Crystal record: Ta2ZrN3 (Ima2)

Ta2ZrN3 was modelled from Ta2NbN3 (Ima2; itself made from TaN by substitution) by replacing Nb by Zr.

We optimised the atoms and lattice with plane-wave r2SCAN in our DFT code, keeping the symmetry. For comparison we relaxed it with PBEsol (our DFT code).

Computing times, on virtual CPUs of a shared AMD EPYC server
Method | k-points | One run
r2SCAN (our DFT code) | 7×7×7 | 2.1 min on 1 CPU
PBEsol (our DFT code) | 7×7×7 | 89 s on 1 CPU
OFR2 (VASP) | 7×7×7 | not given
revTPSS (VASP) | 7×7×7 | not given
HSE06 (our DFT code) | 7×7×7 | 93 s on 8 CPUs
HSE12s (our DFT code) | 7×7×7 | 1.8 min on 8 CPUs
One run is the wall time to compute the 12-atom cell from scratch, at fixed geometry with those k-points, plus any analysis of its bands, orbitals and charges, which differs between methods.

The resistivity is only the part that phonons cause in a perfect, ordered crystal, by the Boltzmann equation with harmonic phonons and no thermal expansion. In tests, half of 74 compounds measured 1.1 to 2 times r2SCAN's value, or 1.2 to 2.1 times PBEsol's, in part from their defects. A quarter measured more, carbides often several times as much, and a few about a third less than was computed. Spin-orbit coupling is left out, and can matter with Ta: in tests with Ta, W, Re, Ir and Pt, leaving it out put the resistivity 4 to 36% low. The mean over directions is the inverse of the mean conductivity, and is near a polycrystal's value.

Formation energy (eV/atom): r2SCAN gives −1.499, PBEsol gives −1.477
Volume per atom (Å³): r2SCAN gives 11.97, PBEsol gives 11.77
Resistivity from phonons at 300 K (mean over directions), in μΩ cm: r2SCAN gives 37.5, PBEsol gives 30.3
Bulk modulus (GPa): PBEsol gives 286

It has no band gap in r2SCAN, and the states at the Fermi level are mainly Ta d and Zr d. It has none in HSE06 or HSE12s either.

At 0 K, r2SCAN finds no imaginary vibration in a supercell of 96 atoms.

Orthorhombic, Ima2 (No. 46), with a = 5.950 Å, b = 9.155 Å, c = 5.273 Å
N 4a (0, 0, 0.115), 8c (0.012, 0.693, 0.192)
Zr 4b (1/4, 0.333, 0.500)
Ta 4a (0, 0, 0.500), 4b (1/4, 2/3, 0.500)